Crystal record: ZnIn2ZrN4 (I-4)

This crystal was derived from ZnAl2SnN4 (I-4; itself made from InAlN2 by substitution) by replacing Al by Sc, then replacing Sn by Zr, then replacing Sc by In.

We optimised the atoms and lattice with plane-wave HSE06 in our DFT code, keeping the symmetry. We then ran PBEsol+U (Quantum ESPRESSO; U = 6.5 eV on Zn 3d with atomic projectors) on the result. For comparison we relaxed it with r2SCAN (our DFT code).

Computing times, on virtual CPUs of a shared AMD EPYC server
Method | k-points | One run
HSE06 (our DFT code) | 7×7×7 | 66 s on 4 CPUs
r2SCAN (our DFT code) | 7×7×7 | 63 s on 1 CPU
PBEsol+U (Quantum ESPRESSO) | 7×7×7 | not given
r2SCAN+D3(BJ) (our DFT code) | 7×7×7 | 32 s on 1 CPU
mTASK (VASP) | 7×7×7 | not given
PBEsol0 (our DFT code) | 3×3×3 | 38 s on 1 CPU
G0W0@HSE06 (VASP) | 3×3×3 | not given
evGW@r2SCAN (VASP) | 3×3×3 | not given
One run is the wall time to compute the 8-atom cell from scratch, at fixed geometry with those k-points, plus any analysis of its bands, orbitals and charges, which differs between methods. Semilocal runs correct the energies, forces and stresses of PBEsol0 (our DFT code) for a coarse k-mesh, and a single run's time leaves them out.

The crystal is tetragonal (I-4). Its primitive cell in fractional coordinates:
a, b, c = 5.961, 5.961, 5.961 Å; α, β, γ = 131.44°, 131.44°, 71.11°
N 0.6102 0.1234 0.9846
N 0.1387 0.6255 0.0154
N 0.3745 0.3898 0.5132
N 0.8766 0.8613 0.4868
In 0.75 0.25 0.5
In 0 0 0
Zn 0.5 0.5 0
Zr 0.25 0.75 0.5

Zr has 4 N at 2.07 Å; Zn has 4 N at 2.08 Å; In has 4 N at 2.16 Å.

Property | HSE06 | r2SCAN | PBEsol+U
Band gap (eV) | 2.43 | 1.65 | 1.35
Formation energy (eV/atom) | −0.402 | −0.539 | n/a
Volume per atom (Å³) | 14.57 | 14.61 | n/a
Harmonic-mean electron mass (m_e) | n/a | 0.402 | n/a

In HSE06 the gap is indirect. evGW@r2SCAN tends to overestimate gaps. The self-consistent evGW@r2SCAN in the program VASP gives a band gap of 2.57 eV. The hybrid PBEsol0 in our DFT code disagrees on the band gap, giving 3.18 eV.

At 0 K, HSE06 finds no imaginary vibration at the zone centre.